Relaxed structures: FeMnCdPb

Hydrostatic pressure was applied to FeMnCdPb. The atoms and the lattice relaxed at each pressure.

FeMnCdPb (P4mm), spin-polarized, unstable to distortion according to a learned potential, relaxed in PBEsol (VASP):
{"group": "P4mm", "cell": {"a": 3.404, "c": 6.002}, "sites": [["Cd", "1b", 0.5, 0.5, 0.7464], ["Fe", "1a", 0, 0, 0.5095], ["Mn", "1a", 0, 0, 0.9853], ["Pb", "1b", 0.5, 0.5, 0.2588]]}

FeMnCdPb (P4mm), at 1.5 GPa, spin-polarized, relaxed in PBEsol (VASP):
{"group": "P4mm", "cell": {"a": 3.382, "c": 5.976}, "sites": [["Cd", "1b", 0.5, 0.5, 0.7465], ["Fe", "1a", 0, 0, 0.508], ["Mn", "1a", 0, 0, 0.987], ["Pb", "1b", 0.5, 0.5, 0.2585]]}

FeMnCdPb (P4mm), at 3 GPa, spin-polarized, relaxed in PBEsol (VASP):
{"group": "P4mm", "cell": {"a": 3.363, "c": 5.945}, "sites": [["Cd", "1b", 0.5, 0.5, 0.7466], ["Fe", "1a", 0, 0, 0.5064], ["Mn", "1a", 0, 0, 0.9889], ["Pb", "1b", 0.5, 0.5, 0.2581]]}

FeMnCdPb (P4mm), at 4.5 GPa, spin-polarized, relaxed in PBEsol (VASP):
{"group": "P4mm", "cell": {"a": 3.346, "c": 5.912}, "sites": [["Cd", "1b", 0.5, 0.5, 0.7467], ["Fe", "1a", 0, 0, 0.5053], ["Mn", "1a", 0, 0, 0.9902], ["Pb", "1b", 0.5, 0.5, 0.2577]]}

FeMnCdPb (P4mm), at 6 GPa, spin-polarized, relaxed in PBEsol (VASP):
{"group": "P4mm", "cell": {"a": 3.33, "c": 5.883}, "sites": [["Cd", "1b", 0.5, 0.5, 0.7468], ["Fe", "1a", 0, 0, 0.5045], ["Mn", "1a", 0, 0, 0.9913], ["Pb", "1b", 0.5, 0.5, 0.2574]]}
